Monoclinic VNiSi3 from first principles

VNiSi3 was modelled from HfNiSi3 (P2/m) by replacing Hf by V.

The DFT code relaxed the cell in PBEsol, with the DFT code's soft PAW datasets, plane waves to 420 eV, Gaussian smearing of 0.1 eV. A copy was also relaxed with the machine-learned potential MACE-MPA-0 and r2SCAN.

Computing times, on virtual CPUs of a shared AMD EPYC server
Method | k-points | One run
PBEsol | 9×9×4 | 1.8 min on 1 CPU
r2SCAN | 9×9×4 | 85 s on 1 CPU
HSE06 | 9×9×4 | 90 s on 12 CPUs
MACE-MPA-0 | n/a | under 1 s on 1 CPU
One run is the wall time to compute the 10-atom cell from scratch, at fixed geometry with those k-points, plus any analysis of its bands, orbitals and charges, which differs between methods.

A machine-learned potential finds that this structure, once disturbed, distorts and gains at least 37 meV per atom. The relaxed crystal lies within 0.1 Å of the higher symmetry Cmmm. In a test of crystals so near a higher symmetry, about one in twenty had stopped over 1 meV per atom short of its minimum. PBEsol: This metal's phonons change too much with the k-mesh or smearing to give. The density of states is a broadened average over interpolated bands, and can be 20% or more from the value at the Fermi level itself. Bulk VNiSi3 was computed with parallel spins. At its relaxed geometry under PBEsol, the lower of two antiparallel starts ends within 15 meV per magnetic atom, so the true order is left open.

data_VNiSi3
_symmetry_space_group_name_H-M 'P2/m'
_symmetry_Int_Tables_number 10
_cell_length_a 3.796
_cell_length_b 3.542
_cell_length_c 10.342
_cell_angle_alpha 90
_cell_angle_beta 100.57
_cell_angle_gamma 90
loop_
_atom_site_label
_atom_site_fract_x
_atom_site_fract_y
_atom_site_fract_z
Si1 0.5456 0 0.1128
Si2 0.0574 0.5 0.1185
Si3 0.2799 0.5 0.5598
Ni1 0.6169 0.5 0.2324
V1 0.1841 0 0.3683

Property | Method and value
Formation energy (eV/atom) | PBEsol gives −0.180, MACE-MPA-0 gives −0.162
Spin moment per atom (μB) | PBEsol gives 0.21, r2SCAN gives 0.37
Volume per atom (Å³) | PBEsol gives 13.67, MACE-MPA-0 gives 14.03
Bulk modulus (GPa) | MACE-MPA-0 gives 112
Density of states at E_F (states/eV per atom) | PBEsol gives 0.54, r2SCAN gives 0.38

It has no band gap in PBEsol, and the states at the Fermi level are mainly V d.

At 0 K, PBEsol finds a vibration that is very soft or unstable.